Crystal record: ZrRh2Ag (P4/mmm)

This crystal was modelled from ZrRh2Cu (P4/mmm) by replacing Cu by Ag.

r2SCAN: meta-GGA DFT (our DFT code), gave the structure
HSE06: hybrid DFT (our DFT code), relaxed for itself
PBEsol: plane-wave DFT (our DFT code), relaxed for itself
RPA@r2SCAN: random-phase approximation (VASP), at the r2SCAN geometry

Computing times, on virtual CPUs of a shared AMD EPYC server
Method | k-points | One run
r2SCAN (our DFT code) | 10×10×11 | 35 s on 1 CPU
PBEsol (our DFT code) | 10×10×11 | 33 s on 1 CPU
TM (VASP) | 10×10×11 | not given
SCAN (VASP) | 10×10×11 | not given
HSE06 (our DFT code) | 8×8×9 | 33 s on 4 CPUs
HSE12s (our DFT code) | 8×8×9 | 30 s on 4 CPUs
RPA@r2SCAN (VASP) | n/a | not given
One run is the wall time to compute the 4-atom cell from scratch, at fixed geometry with those k-points, plus any analysis of its bands, orbitals and charges, which differs between methods. The RPA's time for a cell covers about twenty starts of its program, on the primitive cell and several k-meshes, which count as one run.

The RPA's numerical error is about 5 meV per atom in a crystal with a clear gap and 15 in one without, or at times three times that, so it doesn't resolve smaller differences. The Fermi velocity is from interpolated bands, which at times puts it 10 to 20% too low. HSE06 tends to make a metal's bands too wide and its moments too large, so a GGA is often nearer to measurement. The density of states is a broadened average over interpolated bands, and can be 20% or more from the value at the Fermi level itself.

The crystal is tetragonal (P4/mmm). Its primitive cell in extended XYZ format, in Å:
4
Lattice="4.128 0 0 0 4.128 0 0 0 3.7458" pbc="T T T"
Ag 2.064 2.064 0
Zr 0 0 0
Rh 0 2.064 1.873
Rh 2.064 0 1.873

Property | r2SCAN | HSE06 | PBEsol | RPA@r2SCAN
Formation energy (eV/atom) | −0.536 | −0.640 | −0.519 | −0.510
Volume per atom (Å³) | 15.96 | 15.85 | 15.61 | n/a
Bulk modulus (GPa) | n/a | 189 | 200 | n/a
Density of states at E_F (states/eV per atom) | 0.86 | 0.51 | 0.90 | n/a
Shear modulus (GPa) | n/a | 87 | 89 | n/a
Debye temperature from elasticity (K) | n/a | 379 | 383 | n/a
Highest phonon at Γ (cm⁻¹) | 210 | 212 | 215 | n/a
Mean Fermi velocity (10⁵ m/s) | 3.1 | 4.7 | 3.0 | n/a

It has no band gap in r2SCAN, and the states at the Fermi level are mainly Rh d. It has none in HSE06 or HSE12s either.

At 0 K, r2SCAN finds no imaginary vibration at the zone centre.